Relaxed structures: AgI

In a sheet of AgI, every I atom was replaced by Cl or Br. Each began in the structure of AgI, and the atoms and the in-plane lattice relaxed within its symmetry.

A sheet of AgI, relaxed in PBEsol (VASP):
4
Lattice="4.322 0 0 0 4.322 0 0 0 16.7674" pbc="T T F"
I 0 2.161 6.517
Ag 0 0 8.384
Ag 2.161 2.161 8.384
I 2.161 0 10.25

A sheet of AgCl, unstable to distortion according to a learned potential, relaxed in PBEsol (VASP):
4
Lattice="4.1735 0 0 0 4.1735 0 0 0 16.55" pbc="T T F"
Cl 0 2.087 6.701
Ag 0 0 8.275
Ag 2.087 2.087 8.275
Cl 2.087 0 9.849

A sheet of AgBr, relaxed in PBEsol (VASP):
4
Lattice="4.1819 0 0 0 4.1819 0 0 0 16.6817" pbc="T T F"
Br 0 2.091 6.592
Ag 0 0 8.341
Ag 2.091 2.091 8.341
Br 2.091 0 10.09

A sheet of AgBr, held on the lattice of AgI, relaxed in PBEsol (VASP):
4
Lattice="4.3228 0 0 0 4.3228 0 0 0 16.7674" pbc="T T F"
Br 0 2.161 6.724
Ag 0 0 8.384
Ag 2.161 2.161 8.384
Br 2.161 0 10.043
